Relaxed structures: Mo3ReS7Se

Biaxial strain was applied to Mo3ReS7Se in the (0001) plane. Positive strain is tensile. The atoms and the rest of the lattice relaxed, so that the only stress is the imposed one.

Mo3ReS7Se (P3m1), -2% biaxial strain in the (0001) plane, spin-polarized, relaxed in PBE+D3(BJ) (GPAW):
{"group": "P3m1", "cell": {"a": 3.105, "c": 24.341}, "sites": [["Mo", "1a", 0, 0, 0.6277], ["Mo", "1c", "2/3", "1/3", 0.3695], ["Mo", "1c", "2/3", "1/3", 0.8766], ["Re", "1a", 0, 0, 0.1237], ["S", "1a", 0, 0, 0.305], ["S", "1a", 0, 0, 0.8116], ["S", "1a", 0, 0, 0.9417], ["S", "1c", "2/3", "1/3", 0.0581], ["S", "1c", "2/3", "1/3", 0.1891], ["S", "1c", "2/3", "1/3", 0.5628], ["S", "1c", "2/3", "1/3", 0.6927], ["Se", "1a", 0, 0, 0.4415]]}

Mo3ReS7Se (P3m1), -1% biaxial strain in the (0001) plane, spin-polarized, relaxed in PBE+D3(BJ) (GPAW):
{"group": "P3m1", "cell": {"a": 3.137, "c": 24.198}, "sites": [["Mo", "1a", 0, 0, 0.6277], ["Mo", "1c", "2/3", "1/3", 0.369], ["Mo", "1c", "2/3", "1/3", 0.8771], ["Re", "1a", 0, 0, 0.1237], ["S", "1a", 0, 0, 0.3046], ["S", "1a", 0, 0, 0.8122], ["S", "1a", 0, 0, 0.9421], ["S", "1c", "2/3", "1/3", 0.0588], ["S", "1c", "2/3", "1/3", 0.1884], ["S", "1c", "2/3", "1/3", 0.5628], ["S", "1c", "2/3", "1/3", 0.6926], ["Se", "1a", 0, 0, 0.4409]]}

Mo3ReS7Se (P3m1), +1% biaxial strain in the (0001) plane, spin-polarized, relaxed in PBE+D3(BJ) (GPAW):
{"group": "P3m1", "cell": {"a": 3.2, "c": 23.985}, "sites": [["Mo", "1a", 0, 0, 0.6277], ["Mo", "1c", "2/3", "1/3", 0.3687], ["Mo", "1c", "2/3", "1/3", 0.8775], ["Re", "1a", 0, 0, 0.1236], ["S", "1a", 0, 0, 0.3047], ["S", "1a", 0, 0, 0.8129], ["S", "1a", 0, 0, 0.9422], ["S", "1c", "2/3", "1/3", 0.0605], ["S", "1c", "2/3", "1/3", 0.1867], ["S", "1c", "2/3", "1/3", 0.5631], ["S", "1c", "2/3", "1/3", 0.6922], ["Se", "1a", 0, 0, 0.4402]]}

Mo3ReS7Se (P3m1), +2% biaxial strain in the (0001) plane, spin-polarized, relaxed in PBE+D3(BJ) (GPAW):
{"group": "P3m1", "cell": {"a": 3.232, "c": 23.897}, "sites": [["Mo", "1a", 0, 0, 0.6276], ["Mo", "1c", "2/3", "1/3", 0.3688], ["Mo", "1c", "2/3", "1/3", 0.8775], ["Re", "1a", 0, 0, 0.1236], ["S", "1a", 0, 0, 0.305], ["S", "1a", 0, 0, 0.8131], ["S", "1a", 0, 0, 0.9418], ["S", "1c", "2/3", "1/3", 0.0612], ["S", "1c", "2/3", "1/3", 0.1861], ["S", "1c", "2/3", "1/3", 0.5633], ["S", "1c", "2/3", "1/3", 0.6919], ["Se", "1a", 0, 0, 0.4401]]}

Mo3ReS7Se (P3m1), +2% biaxial strain in the (0001) plane, other dimensions held, spin-polarized, relaxed in PBE+D3(BJ) (GPAW):
{"group": "P3m1", "cell": {"a": 3.232, "c": 24.08}, "sites": [["Mo", "1a", 0, 0, 0.6275], ["Mo", "1c", "2/3", "1/3", 0.3688], ["Mo", "1c", "2/3", "1/3", 0.8775], ["Re", "1a", 0, 0, 0.1236], ["S", "1a", 0, 0, 0.3054], ["S", "1a", 0, 0, 0.8136], ["S", "1a", 0, 0, 0.9414], ["S", "1c", "2/3", "1/3", 0.0616], ["S", "1c", "2/3", "1/3", 0.1857], ["S", "1c", "2/3", "1/3", 0.5637], ["S", "1c", "2/3", "1/3", 0.6914], ["Se", "1a", 0, 0, 0.4396]]}
